Computed properties of Zr2NbMn2 (Immm)

This crystal was modelled from Zr2NbCo2 (Immm) by replacing Co by Mn.

Structure relaxed by PBEsol in a DFT program. Relaxed separately: the hybrid HSE06, the machine-learned potential PET-OMat-S and r2SCAN.

Computing times, on virtual CPUs of a shared AMD EPYC server
Method | k-points | One run
PBEsol | 11×11×11 | 53 s on 1 CPU
r2SCAN | 11×11×11 | 57 s on 1 CPU
HSE06 | 9×9×9 | 40 s on 8 CPUs
PET-OMat-S | n/a | under 1 s on 1 CPU
PBEsol+DMFT (w2dynamics) | 10×10×10 | not given
One run is the wall time to compute the 5-atom cell from scratch, at fixed geometry with those k-points, plus any analysis of its bands, orbitals and charges, which differs between methods. DMFT's k-points and times are for primitive cells, which can have fewer atoms, and one run covers its bands and all the iterations of its loop.

The properties listed below are for a state with no moment on Mn. The formation energy's elemental references include antiferromagnetic fcc Mn. HSE06 tends to make a metal's bands too wide and its moments too large, so a GGA is often nearer to measurement. The density of states is a broadened average over interpolated bands, and can be 20% or more from the value at the Fermi level itself.

{"space_group": "Immm (No. 71)", "abc_angstrom": [3.736, 5.215, 8.596], "angles": [90, 90, 90], "sites": [["Mn", "4g", 0, 0.2881, 0], ["Zr", "4i", 0, 0, 0.2979], ["Nb", "2b", 0.5, 0, 0]]}

Property | PBEsol | HSE06 | PET-OMat-S | r2SCAN
Formation energy (eV/atom) | −0.096 | 0.721 | −0.069 | 0.105
Volume per atom (Å³) | 16.75 | 17.02 | 17.59 | 17.22
Bulk modulus (GPa) | 163 | 156 | 135 | 156
Density of states at E_F (states/eV per atom) | 0.83 | 0.61 | n/a | 0.79
Shear modulus (GPa) | 56 | 46 | 37 | 53
Debye temperature from elasticity (K) | 355 | 323 | 290 | 347
Highest phonon at Γ (cm⁻¹) | 260 | n/a | 258 | 255

It has no band gap in PBEsol, and the states at the Fermi level are mainly Mn d and Zr d. It has none in HSE06 either. Dynamical mean-field theory (PBEsol+DMFT in w2dynamics; U = 6 eV and J = 0.76 eV on Mn d; U = 3 eV and J = 0.48 eV on Nb d) describes the paramagnet at 600 K. Such results depend on U and J. The paramagnet is a Fermi liquid. It has a mass enhancement of 1.2 and no large unscreened d moment.

At 0 K, PBEsol finds no imaginary vibration at the zone centre, though PET-OMat-S finds it unstable, with imaginary vibration in a supercell of 40 atoms (down to 29i cm⁻¹).